Relaxed structures: SrAuAs

In SrAuAs, every As atom was replaced by P or Sb. Each began in the structure of SrAuAs, and the atoms and the lattice relaxed within its symmetry.

SrAuAs (P63/mmc), relaxed in N12 (VASP):
{"group": "P6_3/mmc", "cell": {"a": 4.469, "c": 8.362}, "sites": [["As", "2d", "1/3", "2/3", 0.75], ["Au", "2c", "1/3", "2/3", 0.25], ["Sr", "2a", 0, 0, 0]]}

SrAuAs (P63/mmc), relaxed in optB88-vdW (VASP):
{"group": "P6_3/mmc", "cell": {"a": 4.535, "c": 8.453}, "sites": [["As", "2d", "1/3", "2/3", 0.75], ["Au", "2c", "1/3", "2/3", 0.25], ["Sr", "2a", 0, 0, 0]]}

SrAuAs (P63/mmc), relaxed in HSE06 (our DFT code):
{"group": "P6_3/mmc", "cell": {"a": 4.482, "c": 8.52}, "sites": [["As", "2d", "1/3", "2/3", 0.75], ["Au", "2c", "1/3", "2/3", 0.25], ["Sr", "2a", 0, 0, 0]]}

SrAuP (P63/mmc), relaxed in N12 (VASP):
{"group": "P6_3/mmc", "cell": {"a": 4.313, "c": 8.31}, "sites": [["Au", "2c", "1/3", "2/3", 0.25], ["P", "2d", "1/3", "2/3", 0.75], ["Sr", "2a", 0, 0, 0]]}

SrAuP (P63/mmc), relaxed in HISS (our DFT code):
{"group": "P6_3/mmc", "cell": {"a": 4.325, "c": 8.476}, "sites": [["Au", "2c", "1/3", "2/3", 0.25], ["P", "2d", "1/3", "2/3", 0.75], ["Sr", "2a", 0, 0, 0]]}

SrAuSb (P63/mmc), relaxed in r2SCAN (our DFT code):
{"group": "P6_3/mmc", "cell": {"a": 4.72, "c": 8.796}, "sites": [["Au", "2c", "1/3", "2/3", 0.25], ["Sb", "2d", "1/3", "2/3", 0.75], ["Sr", "2a", 0, 0, 0]]}

SrAuSb (P63/mmc), relaxed in N12 (VASP):
{"group": "P6_3/mmc", "cell": {"a": 4.709, "c": 8.538}, "sites": [["Au", "2c", "1/3", "2/3", 0.25], ["Sb", "2d", "1/3", "2/3", 0.75], ["Sr", "2a", 0, 0, 0]]}

SrAuSb (P63/mmc), relaxed in optB88-vdW (VASP):
{"group": "P6_3/mmc", "cell": {"a": 4.762, "c": 8.678}, "sites": [["Au", "2c", "1/3", "2/3", 0.25], ["Sb", "2d", "1/3", "2/3", 0.75], ["Sr", "2a", 0, 0, 0]]}

SrAuSb (P63/mmc), relaxed in HISS (our DFT code):
{"group": "P6_3/mmc", "cell": {"a": 4.7, "c": 8.819}, "sites": [["Au", "2c", "1/3", "2/3", 0.25], ["Sb", "2d", "1/3", "2/3", 0.75], ["Sr", "2a", 0, 0, 0]]}

SrAuP (P63/mmc), held on the lattice of SrAuAs, relaxed in r2SCAN (our DFT code):
{"group": "P6_3/mmc", "cell": {"a": 4.488, "c": 8.524}, "sites": [["Au", "2c", "1/3", "2/3", 0.25], ["P", "2d", "1/3", "2/3", 0.75], ["Sr", "2a", 0, 0, 0]]}

SrAuP (P63/mmc), held on the lattice of SrAuAs, relaxed in PBEsol (our DFT code):
{"group": "P6_3/mmc", "cell": {"a": 4.45, "c": 8.412}, "sites": [["Au", "2c", "1/3", "2/3", 0.25], ["P", "2d", "1/3", "2/3", 0.75], ["Sr", "2a", 0, 0, 0]]}

SrAuP (P63/mmc), held on the lattice of SrAuAs, relaxed in N12 (VASP):
{"group": "P6_3/mmc", "cell": {"a": 4.469, "c": 8.362}, "sites": [["Au", "2c", "1/3", "2/3", 0.25], ["P", "2d", "1/3", "2/3", 0.75], ["Sr", "2a", 0, 0, 0]]}
